Relaxed structures: In2O3

In In2O3, every In atom was replaced by Al, Sc, Ga or Y. Each began in the structure of In2O3, and the atoms and the lattice relaxed within its symmetry.

Sc2O3 (Pbcn), relaxed in PBEsol:
{"group": "Pbcn", "cell": {"a": 7.703, "b": 5.304, "c": 5.45}, "sites": [["O", "4c", 0, 0.0454, 0.25], ["O", "8d", 0.1513, 0.3924, 0.898], ["Sc", "8d", 0.1134, 0.2475, 0.5293]]}

Y2O3 (Pbcn), relaxed in PBEsol:
{"group": "Pbcn", "cell": {"a": 8.274, "b": 5.73, "c": 5.837}, "sites": [["O", "4c", 0, 0.0415, 0.25], ["O", "8d", 0.1487, 0.3909, 0.8969], ["Y", "8d", 0.1149, 0.2474, 0.5279]]}

Y2O3 (Pbcn), held on the lattice of In2O3, relaxed in PBEsol:
{"group": "Pbcn", "cell": {"a": 7.971, "b": 5.522, "c": 5.609}, "sites": [["O", "4c", 0, 0.044, 0.25], ["O", "8d", 0.1471, 0.3913, 0.8965], ["Y", "8d", 0.1185, 0.2464, 0.5303]]}
